Relaxed structures: K2Y4Cu4Se9

One point defect at a time was put into K2Y4Cu4Se9: Cu vacancy (5-fold site); Se interstitial. The perfect cell has 38 atoms. Its lattice was held, and the atoms relaxed.

K2Y4Cu4Se9 (C2/m), relaxed in r2SCAN:
{"group": "C2/m", "cell": {"a": 14.245, "b": 4.101, "c": 16.478, "beta": 109.28}, "sites": [["Cu", "4i", 0.0728, 0.5, 0.4706], ["Cu", "4i", 0.2407, 0, 0.2286], ["K", "4i", 0.0321, 0, 0.768], ["Se", "2a", 0, 0, 0], ["Se", "4i", 0.1079, 0.5, 0.6296], ["Se", "4i", 0.1348, 0, 0.4238], ["Se", "4i", 0.1453, 0.5, 0.2223], ["Se", "4i", 0.1982, 0.5, 0.895], ["Y", "4i", 0.1551, 0.5, 0.0555], ["Y", "4i", 0.2333, 0, 0.6041]]}

K2Y4Cu4Se9 (started in C2/m), relaxed in PBEsol (doubtful: it relaxed to a cell whose proportions differ from the given one's by over 8%):
{"group": "P-1", "cell": {"a": 4.05, "b": 7.324, "c": 15.546, "alpha": 81.94, "beta": 82.52, "gamma": 73.95}, "sites": [["Cu", "2i", 0.2406, 0.748, 0.7707], ["Cu", "2i", 0.4238, 0.6799, 0.4725], ["K", "2i", 0.0326, 0.7043, 0.2305], ["Se", "1a", 0, 0, 0], ["Se", "2i", 0.1334, 0.1548, 0.5784], ["Se", "2i", 0.3027, 0.5002, 0.8943], ["Se", "2i", 0.3561, 0.0648, 0.2231], ["Se", "2i", 0.3941, 0.5811, 0.6305], ["Y", "2i", 0.232, 0.1391, 0.397], ["Y", "2i", 0.3448, 0.2545, 0.056]]}

A neutral Cu vacancy (5-fold site) in K2Y4Cu4Se9 (C2/m), 38-atom cell, relaxed in r2SCAN:
37
Lattice="-7.1227 2.0504 -0.0027 0 8.2016 0 -1.6751 -2.0504 -15.554" pbc="T T T"
Se -1.693 2.05 -15.531
Se -1.691 6.151 -15.536
Y -6.902 2.049 -14.704
Y -6.9 6.152 -14.708
Se -5.083 -0.001 -13.944
Se -5.085 4.101 -13.917
Se -7.91 2.039 -12.088
Se -7.916 6.163 -12.089
K -3.39 2.037 -11.957
Cu -6.614 4.103 -11.962
Cu -6.528 -0.002 -11.934
K -3.401 6.165 -11.947
Se -5.236 -0.002 -9.817
Se -5.227 4.105 -9.777
Y -7.129 2.032 -9.368
Y -7.135 6.171 -9.364
Se -2.087 2.042 -8.969
Se -2.081 6.159 -8.955
Cu -3.256 0.004 -8.205
Cu -3.197 4.096 -8.224
Cu -5.617 4.11 -7.286
Se -6.745 2.066 -6.603
Se -6.771 6.134 -6.597
Y -1.609 2.03 -6.162
Y -1.595 6.172 -6.16
Se -3.556 4.117 -5.765
Se -3.555 8.184 -5.746
K -5.381 2.043 -3.67
K -5.386 6.157 -3.672
Cu -2.203 8.199 -3.666
Cu -2.179 4.102 -3.584
Se -0.861 2.051 -3.435
Se -0.855 6.149 -3.434
Se -3.727 8.197 -1.65
Se -3.735 4.104 -1.644
Y -1.921 2.048 -0.857
Y -1.921 6.153 -0.85

A neutral Cu vacancy (5-fold site) in K2Y4Cu4Se9 (C2/m), 38-atom cell, relaxed in PBEsol (doubtful: it relaxed to a cell whose proportions differ from the given one's by over 8%):
37
Lattice="-7.0386 2.0248 -0.0084 0 8.0993 0 -1.6678 -2.0248 -15.323" pbc="T T T"
Se -1.686 2.025 -15.303
Se -1.684 6.074 -15.308
Y -6.831 2.023 -14.486
Y -6.83 6.076 -14.49
Se -5.023 0 -13.73
Se -5.026 4.05 -13.702
Se -7.848 2.01 -11.906
Se -7.854 6.09 -11.907
Cu -6.458 -0.002 -11.753
K -3.361 2.009 -11.801
Cu -6.549 4.052 -11.783
K -3.377 6.091 -11.79
Se -5.157 -0.001 -9.655
Se -5.142 4.053 -9.645
Y -7.048 2.009 -9.227
Y -7.053 6.092 -9.224
Se -2.073 2.018 -8.867
Se -2.072 6.081 -8.857
Cu -3.174 0.003 -8.066
Cu -3.133 4.045 -8.073
Cu -5.595 4.057 -7.213
Se -6.66 2.024 -6.488
Se -6.684 6.073 -6.481
Y -1.599 2.005 -6.081
Y -1.605 6.094 -6.081
Se -3.554 4.06 -5.669
Se -3.559 8.087 -5.658
K -5.326 2.018 -3.596
K -5.332 6.08 -3.598
Cu -2.18 8.098 -3.616
Cu -2.153 4.05 -3.539
Se -0.829 2.023 -3.396
Se -0.828 6.074 -3.397
Se -3.703 4.053 -1.637
Se -3.695 8.095 -1.644
Y -1.899 2.022 -0.854
Y -1.899 6.076 -0.848

A neutral Se interstitial in K2Y4Cu4Se9 (C2/m), 38-atom cell, relaxed in r2SCAN:
{"group": "P-1", "cell": {"a": 7.412, "b": 8.202, "c": 15.778, "alpha": 97.47, "beta": 93.81, "gamma": 106.06}, "sites": [["Cu", "2i", 0.2458, 0.0033, 0.7715], ["Cu", "2i", 0.2562, 0.5042, 0.7689], ["Cu", "2i", 0.3242, 0.4491, 0.4699], ["Cu", "2i", 0.3254, 0.949, 0.4703], ["K", "2i", 0.2948, 0.6397, 0.2333], ["K", "2i", 0.3132, 0.1482, 0.2451], ["Se", "1c", 0, 0.5, 0], ["Se", "2i", 0.0677, 0.2108, 0.7754], ["Se", "2i", 0.0679, 0.7071, 0.7774], ["Se", "2i", 0.1296, 0.9981, 0.0492], ["Se", "2i", 0.1526, 0.1447, 0.4248], ["Se", "2i", 0.1541, 0.6449, 0.4238], ["Se", "2i", 0.4126, 0.0095, 0.6288], ["Se", "2i", 0.4135, 0.5088, 0.628], ["Se", "2i", 0.4958, 0.0939, 0.8914], ["Se", "2i", 0.4996, 0.4262, 0.1064], ["Y", "2i", 0.1366, 0.6842, 0.6035], ["Y", "2i", 0.1376, 0.1848, 0.6041], ["Y", "2i", 0.2392, 0.2823, 0.9462], ["Y", "2i", 0.2751, 0.7807, 0.9386]]}

A neutral Se interstitial in K2Y4Cu4Se9 (C2/m), 38-atom cell, relaxed in PBEsol (doubtful: it relaxed to a cell whose proportions differ from the given one's by over 8%):
{"group": "P-1", "cell": {"a": 7.324, "b": 8.099, "c": 15.546, "alpha": 97.48, "beta": 93.91, "gamma": 106.05}, "sites": [["Cu", "2i", 0.2463, 0.002, 0.7705], ["Cu", "2i", 0.2555, 0.5031, 0.7681], ["Cu", "2i", 0.3194, 0.4482, 0.4714], ["Cu", "2i", 0.3207, 0.9483, 0.472], ["K", "2i", 0.2934, 0.6403, 0.2318], ["K", "2i", 0.3148, 0.1506, 0.2447], ["Se", "1c", 0, 0.5, 0], ["Se", "2i", 0.0645, 0.7053, 0.7765], ["Se", "2i", 0.0652, 0.2088, 0.7752], ["Se", "2i", 0.1328, 0.9965, 0.05], ["Se", "2i", 0.1525, 0.1442, 0.4229], ["Se", "2i", 0.1545, 0.6446, 0.4215], ["Se", "2i", 0.4175, 0.0109, 0.6297], ["Se", "2i", 0.4183, 0.5094, 0.6286], ["Se", "2i", 0.4983, 0.429, 0.107], ["Se", "2i", 0.4992, 0.093, 0.8907], ["Y", "2i", 0.1383, 0.6841, 0.6024], ["Y", "2i", 0.1389, 0.1848, 0.6033], ["Y", "2i", 0.2377, 0.2794, 0.9467], ["Y", "2i", 0.2753, 0.7788, 0.9374]]}
